Computed properties of InGaSe2 (Pmn21)

This crystal was derived from InGaS2 (Pmn21; itself made from InS by substitution) by replacing S by Se.

Method
PBEsol: plane-wave DFT (GPAW), gave the structure
G0W0@PBE: many-body GW (VASP), at the PBEsol geometry
PET-OMAD-S: machine-learned potential, relaxed for itself
r2SCAN: meta-GGA DFT (VASP), at the PBEsol geometry

Computing times, on virtual CPUs of a shared server
Method | k-points | One run
PBEsol (GPAW) | 6×3×6 | 2 min on 2 CPUs
r2SCAN (VASP) | 6×3×6 | not given
HSE06@PBE (GPAW) | 4×1×3 | 51 s on 2 CPUs
G0W0@PBE (VASP) | 3×1×3 | not given
PET-OMAD-S | n/a | under 1 s on 1 CPU
One run is the wall time to compute the 8-atom cell from scratch, at fixed geometry with those k-points, plus any analysis of its bands, orbitals and charges, which differs between methods.

The G0W0@PBE k-mesh misses a band edge, which was reached by a step of 0.54 eV along the PBEsol bands. In PBEsol, the valence edge lies off the points of symmetry and was only roughly located, which at times puts the hole mass 10% or more off.

Properties
Band gap (eV): PBEsol gives 0.63, G0W0@PBE gives 1.25, r2SCAN gives 1.01
Formation energy (eV/atom): PBEsol gives −0.473, PET-OMAD-S gives −0.457
Volume per atom (Å³): PBEsol gives 23.55, PET-OMAD-S gives 23.97
Bulk modulus (GPa): PET-OMAD-S gives 29
Harmonic-mean hole mass (m_e): PBEsol gives 0.45, r2SCAN gives 0.45

In PBEsol the gap is indirect; the valence edge is mainly Se p; the conduction edge is mainly Se p, Ga s and In s.

Stability
At 0 K, PET-OMAD-S finds no imaginary vibration in a supercell of 64 atoms.

Structure
The crystal is orthorhombic (Pmn21). Its primitive cell in POSCAR format:
InGaSe2
1.0
3.9806 0 0
0 10.604 0
0 0 4.4632
Se Ga In
4 2 2
Direct
0 0.104 0.007
0 0.4018 0.9662
0.5 0.896 0.507
0.5 0.5982 0.4662
0 0.6247 0.1228
0.5 0.3753 0.6228
0 0.8572 0.904
0.5 0.1428 0.404